Computed properties of NaAgC2 (P4/mmm)

The starting structure is a calculated one from the Materials Cloud three-dimensional crystals database, as copied in the data set Massive Atomic Diversity.

HSE06: hybrid DFT (VASP), gave the structure
G0W0@r2SCAN: many-body GW (VASP), at the HSE06 geometry
r2SCAN: meta-GGA DFT (VASP), relaxed for itself

Computing times, on virtual CPUs of a shared AMD EPYC server
Method | k-points | One run
HSE06 (VASP) | 4×4×3 | 5.4 min on 1 CPU
r2SCAN (VASP) | 8×8×6 | 1.8 min on 1 CPU
MS2 (VASP) | 8×8×6 | 1.8 min on 1 CPU
TASK (VASP) | 8×8×6 | 85 s on 1 CPU
G0W0@r2SCAN (VASP) | 6×6×4 | 8.6 min on 16 CPUs
One run is the wall time to compute the 4-atom cell from scratch, at fixed geometry with those k-points, plus any analysis of its bands, orbitals and charges, which differs between methods. Semilocal runs correct the energies, forces and stresses of HSE06 (VASP) for a coarse k-mesh, and a single run's time leaves them out.

The G0W0@r2SCAN gap is rough, as its basis and k-mesh aren't fully converged. The formation energy's elemental references include diamond-cubic C. The HSE06 k-mesh is coarse, which can put its gap about 0.05 eV off.

data_NaAgC2
_symmetry_space_group_name_H-M 'P4/mmm'
_symmetry_Int_Tables_number 123
_cell_length_a 3.786
_cell_length_b 3.786
_cell_length_c 5.328
_cell_angle_alpha 90
_cell_angle_beta 90
_cell_angle_gamma 90
loop_
_atom_site_label
_atom_site_fract_x
_atom_site_fract_y
_atom_site_fract_z
C1 0.5 0.5 0.1161
Na1 0 0 0
Ag1 0.5 0.5 0.5

Na has 8 C at 2.75 Å.

Property | Method and value
Band gap (eV) | HSE06 gives 2.16, G0W0@r2SCAN gives 2.50, r2SCAN gives 1.17
Formation energy (eV/atom) | HSE06 gives 0.385, r2SCAN gives 0.301
Volume per atom (Å³) | HSE06 gives 19.09, r2SCAN gives 18.28
Harmonic-mean electron mass (m_e) | r2SCAN gives 0.358
Harmonic-mean hole mass (m_e) | r2SCAN gives 0.89

In HSE06 the gap is indirect; the valence edge is mainly Ag d, Ag s and C p.

At 0 K, PBEsol in the program GPAW finds no imaginary vibration at the zone centre. In HSE06 it is unstable against its elements.